Relaxed structures: Hf2Ti4In3

One point defect at a time was put into Hf2Ti4In3: Hf-on-In antisite (next to 4 Hf, 2 In and 6 Ti); O interstitial. The perfect cell has 27 atoms. Its lattice was held, and the atoms relaxed.

Hf2Ti4In3 (C2/m), relaxed in PBEsol:
{"group": "C2/m", "cell": {"a": 14.834, "b": 3.175, "c": 7.854, "beta": 111.45}, "sites": [["Hf", "4i", 0.166, 0.5, 0.9993], ["In", "2a", 0, 0, 0], ["In", "4i", 0.131, 0, 0.6531], ["Ti", "4i", 0.0426, 0.5, 0.3284], ["Ti", "4i", 0.2016, 0, 0.3348]]}

A neutral Hf-on-In antisite (next to 4 Hf, 2 In and 6 Ti) in Hf2Ti4In3 (C2/m), 27-atom cell, relaxed in r2SCAN:
{"group": "C2/m", "cell": {"a": 14.929, "b": 9.634, "c": 7.902, "beta": 111.14}, "sites": [["Hf", "2a", 0, 0, 0], ["Hf", "4i", 0.1634, 0.5, 0.001], ["Hf", "8j", 0.1662, 0.1652, 0.993], ["In", "4g", 0, 0.3253, 0], ["In", "4i", 0.1318, 0, 0.6529], ["In", "8j", 0.1315, 0.3377, 0.6515], ["Ti", "4i", 0.0444, 0.5, 0.3236], ["Ti", "4i", 0.198, 0, 0.3269], ["Ti", "8j", 0.0406, 0.1681, 0.3313], ["Ti", "8j", 0.2016, 0.3296, 0.3326]]}

A neutral Hf-on-In antisite (next to 4 Hf, 2 In and 6 Ti) in Hf2Ti4In3 (C2/m), 27-atom cell, relaxed in PBEsol:
{"group": "C2/m", "cell": {"a": 14.834, "b": 9.524, "c": 7.854, "beta": 111.45}, "sites": [["Hf", "2a", 0, 0, 0], ["Hf", "4i", 0.1646, 0.5, 0.002], ["Hf", "8j", 0.1662, 0.1653, 0.9948], ["In", "4g", 0, 0.3275, 0], ["In", "4i", 0.1332, 0, 0.653], ["In", "8j", 0.1319, 0.3372, 0.6522], ["Ti", "4i", 0.0429, 0.5, 0.3247], ["Ti", "4i", 0.1978, 0, 0.329], ["Ti", "8j", 0.0394, 0.1676, 0.3306], ["Ti", "8j", 0.2003, 0.3293, 0.3337]]}

A neutral O interstitial in Hf2Ti4In3 (C2/m), 27-atom cell, relaxed in r2SCAN:
28
Lattice="-2.8502 0 7.3696 -7.4645 -4.8171 0 7.4645 -4.8171 0" pbc="T T T"
O 3.026 -6.366 0.744
Ti -0.248 -7.957 2.366
Ti -5.403 -4.783 2.427
Ti -0.248 -4.774 2.366
Ti 2.062 -3.131 2.427
Ti -0.315 -1.548 2.365
Ti 2.079 -6.365 2.495
In -2.923 -6.365 2.551
In 4.59 -4.669 2.605
In -2.874 -3.245 2.605
In -7.405 -4.785 4.74
In 0.059 -3.129 4.74
In 0.066 -6.365 4.759
Ti -4.93 -6.365 4.885
Ti 2.508 -4.746 4.886
Ti -4.956 -3.167 4.886
Ti -2.608 -1.548 4.914
Ti -2.584 -7.939 4.966
Ti -2.584 -4.792 4.966
Hf -0.451 -8.09 7.282
Hf -7.87 -6.366 7.309
In -2.925 -6.365 7.33
In 4.551 -4.787 7.329
Hf -0.451 -4.641 7.282
In -2.913 -3.127 7.329
Hf -5.37 -7.979 7.367
Hf 2.125 -6.365 7.359
Hf -5.37 -4.752 7.367

A neutral O interstitial in Hf2Ti4In3 (C2/m), 27-atom cell, relaxed in PBEsol:
28
Lattice="-2.8522 0 7.3176 -7.4169 -4.7618 0.0205 7.4169 -4.7618 -0.0205" pbc="T T T"
O 3.015 -6.292 0.76
Ti -0.269 -7.866 2.346
Ti -0.269 -4.719 2.346
Ti -0.341 -1.531 2.342
Ti -5.387 -4.737 2.429
Ti 2.03 -3.086 2.408
In -2.912 -6.292 2.534
Ti 2.037 -6.292 2.481
In 4.545 -4.62 2.567
In -2.872 -3.203 2.587
In 0.061 -6.292 4.732
In -7.368 -4.732 4.722
In 0.049 -3.091 4.702
Ti 2.491 -4.681 4.824
Ti -4.926 -3.142 4.845
Ti -2.565 -7.847 4.935
Ti -4.9 -6.292 4.851
Ti -2.565 -4.737 4.935
Ti -2.589 -1.531 4.884
Hf -0.47 -8.003 7.228
Hf -0.47 -4.581 7.228
Hf -5.355 -7.888 7.314
Hf -7.835 -6.292 7.276
In -2.918 -6.292 7.283
Hf 2.088 -6.292 7.276
Hf -5.355 -4.697 7.314
In 4.502 -4.734 7.256
In -2.915 -3.089 7.277
